Relaxed structures: Ge2S3Se

The amount of P in Ge2S3Se was varied, by putting it in place of one S atom (site 2 of 3) in cells of 36, 24 and 12 atoms. In each cell the atoms and the lattice relaxed.

P substituting for S (site 2 of 3) in Ge2S3Se (Cm), 5.56% P, spin-polarized, relaxed in r2SCAN+D3(BJ):
36
Lattice="2.4626 8.8949 4.9161 -2.4626 8.8949 -4.9161 -10.7299 0 0.5095" pbc="T T T"
S -3.99 8.895 -4.279
S -7.469 8.895 -3.085
Se -5.76 5.937 -1.56
Se -5.76 11.853 -1.56
Se -11.134 8.895 -1.204
S -3.731 3.004 -0.21
S -3.829 8.895 -0.194
S -3.731 14.786 -0.21
Ge -0.005 4.453 0.009
S -9.135 5.918 0.04
S -9.135 11.871 0.04
Ge -0.005 13.337 0.009
Ge -0.001 7.4 0.074
Ge -0.001 10.39 0.074
Ge -5.318 1.498 0.205
Ge -5.39 4.435 0.218
Ge -5.443 7.419 0.241
Ge -5.443 10.371 0.241
Ge -5.39 13.354 0.218
Ge -5.318 16.291 0.205
S -1.611 5.901 0.535
S -1.611 11.889 0.535
Ge -10.688 1.47 0.559
Ge -10.688 16.319 0.559
S -6.958 2.923 0.701
S -7.049 8.895 0.747
S -6.958 14.866 0.701
S 0.397 2.984 1.647
S 0.397 14.805 1.647
P 0.454 8.895 1.797
S -5.084 5.923 1.856
S -5.084 11.867 1.856
Se -3.134 8.895 3.314
Se -8.634 5.968 3.671
Se -8.634 11.822 3.671
S -6.616 8.895 4.996

P substituting for S (site 2 of 3) in Ge2S3Se (Cm), 5.56% P, spin-polarized, relaxed in r2SCAN+rVV10:
36
Lattice="2.3697 8.8982 4.9108 -2.3697 8.8982 -4.9108 -10.6178 0 0.6555" pbc="T T T"
S -3.919 8.898 -4.28
S -7.343 8.898 -2.986
Se -5.678 5.937 -1.483
Se -5.678 11.86 -1.483
Se -10.998 8.898 -1.076
S -3.681 2.997 -0.134
S -3.762 8.898 -0.124
S -3.681 14.799 -0.134
Ge -0.008 4.455 0.003
Ge -0.008 13.342 0.003
Ge 0.016 7.402 0.059
Ge 0.016 10.395 0.059
S -9.016 5.91 0.168
S -9.016 11.887 0.168
Ge -5.276 1.497 0.291
Ge -5.333 4.436 0.303
Ge -5.373 7.42 0.321
Ge -5.373 10.377 0.321
Ge -5.333 13.36 0.303
Ge -5.276 16.3 0.291
S -1.604 5.915 0.533
S -1.604 11.881 0.533
Ge -10.593 1.47 0.699
Ge -10.593 16.326 0.699
S -6.909 2.932 0.791
S -6.979 8.898 0.828
S -6.909 14.864 0.791
S 0.37 2.983 1.646
S 0.37 14.813 1.646
P 0.483 8.898 1.782
S -5.033 5.925 1.944
S -5.033 11.871 1.944
Se -3.177 8.898 3.392
Se -8.609 5.968 3.8
Se -8.609 11.829 3.8
S -6.612 8.898 5.123

P substituting for S (site 2 of 3) in Ge2S3Se (Cm), 8.33% P, spin-polarized, relaxed in r2SCAN+D3(BJ):
24
Lattice="2.8513 5.9306 -5.1322 2.8513 -5.9306 -5.1322 -10.7113 0 0.4218" pbc="T T T"
S 4.138 0 -9.655
S 0.685 0 -8.47
Se 2.461 -2.99 -6.906
Se 2.461 2.99 -6.906
Se -2.88 0 -6.674
S -0.877 -2.948 -5.365
S -0.877 2.948 -5.365
S -6.3 0 -5.186
Ge 2.809 -1.477 -5.135
Ge 2.809 1.477 -5.135
Ge -2.476 -4.435 -4.965
Ge -2.476 4.435 -4.965
Ge -2.515 -1.492 -4.875
Ge -2.515 1.492 -4.875
Ge -7.852 -4.46 -4.682
Ge -7.852 4.46 -4.682
S 1.206 0 -4.622
S -4.117 -3.016 -4.48
S -4.117 3.016 -4.48
S -7.505 -2.944 -3.081
P -2.122 0 -3.135
S -7.505 2.944 -3.081
Se -5.6 0 -1.648
S -9.093 0 -0.028

P substituting for S (site 2 of 3) in Ge2S3Se (Cm), 8.33% P, spin-polarized, relaxed in rVV10:
24
Lattice="2.7352 6.0261 -4.9176 2.7352 -6.0261 -4.9176 -10.8286 0 0.0967" pbc="T T T"
S 3.919 0 -9.211
S 0.481 0 -8.193
Se 2.301 -3.053 -6.735
Se 2.301 3.053 -6.735
Se -3.125 0 -6.641
S -1.026 -2.937 -5.304
S -6.524 0 -5.305
S -1.026 2.937 -5.304
Ge -2.606 -4.498 -4.922
Ge 2.67 -1.501 -4.929
Ge 2.67 1.501 -4.929
Ge -2.606 4.498 -4.922
Ge -8.047 -4.531 -4.794
Ge -2.751 -1.505 -4.784
Ge -2.751 1.505 -4.784
Ge -8.047 4.531 -4.794
S -4.335 -3.131 -4.431
S 1.028 0 -4.408
S -4.335 3.131 -4.431
S -7.682 -2.98 -3.171
S -7.682 2.98 -3.171
P -2.398 0 -2.998
Se -5.612 0 -1.882
S -9.131 0 -0.358

P substituting for S (site 2 of 3) in Ge2S3Se (Cm), 8.33% P, spin-polarized, relaxed in r2SCAN+rVV10:
24
Lattice="2.8828 5.9347 -5.1881 2.8828 -5.9347 -5.1881 -10.6023 0 0.5527" pbc="T T T"
S 4.193 0 -9.768
S 0.783 0 -8.509
Se 2.513 -2.993 -6.968
Se 2.513 2.993 -6.968
Se -2.776 0 -6.668
S -0.794 -2.963 -5.373
S -0.794 2.963 -5.373
Ge 2.842 -1.478 -5.192
Ge 2.842 1.478 -5.192
S -6.158 0 -5.114
Ge -2.401 -4.439 -4.952
Ge -2.401 4.439 -4.952
Ge -2.417 -1.493 -4.868
Ge -2.417 1.493 -4.868
S 1.235 0 -4.685
Ge -7.717 -4.463 -4.605
Ge -7.717 4.463 -4.605
S -4.027 -3.005 -4.452
S -4.027 3.005 -4.452
P -2.008 0 -3.13
S -7.383 -2.945 -2.999
S -7.383 2.945 -2.999
Se -5.559 0 -1.579
S -8.987 0 0.106

P substituting for S (site 2 of 3) in Ge2S3Se (Cm), 16.7% P, spin-polarized, relaxed in r2SCAN+D3(BJ):
12
Lattice="0 -5.9322 0 5.5844 2.9661 0.2321 0.4023 2.9661 9.5053" pbc="T T T"
S 4.272 -2.966 0.698
S 0.687 -2.966 1.524
Se 2.377 0 3.152
S 4.331 2.966 4.544
Ge 2.711 -1.488 4.968
Ge 2.711 1.488 4.968
S 1.045 -2.966 5.284
P 3.19 0 6.676
Se 5.746 2.966 7.896
S 2.3 2.966 8.977
Ge 0.676 -1.503 9.438
Ge 0.676 1.503 9.438

P substituting for S (site 2 of 3) in Ge2S3Se (Cm), 16.7% P, spin-polarized, relaxed in rVV10:
12
Lattice="0 -6.0412 0 5.4893 3.0206 0.1846 0.314 3.0206 9.5207" pbc="T T T"
S 4.123 -3.021 0.684
S 0.647 -3.021 1.578
Se 2.325 0 3.075
S 4.292 3.021 4.507
Ge 2.644 -1.511 4.945
Ge 2.644 1.511 4.945
S 0.942 -3.021 5.264
P 3.122 0 6.688
Se 5.55 3.021 7.82
S 2.217 3.021 8.989
Ge 0.562 -1.529 9.469
Ge 0.562 1.529 9.469

P substituting for S (site 2 of 3) in Ge2S3Se (Cm), 16.7% P, spin-polarized, relaxed in r2SCAN+rVV10:
12
Lattice="0 -5.9328 0 5.5781 2.9664 0.2358 0.41 2.9664 9.4593" pbc="T T T"
S 4.284 -2.966 0.701
S 0.71 -2.966 1.519
Se 2.367 0 3.134
S 4.316 2.966 4.531
Ge 2.694 -1.489 4.954
Ge 2.694 1.489 4.954
S 1.022 -2.966 5.264
P 3.171 0 6.663
Se 5.755 2.966 7.849
S 2.328 2.966 8.917
Ge 0.703 -1.503 9.387
Ge 0.703 1.503 9.387
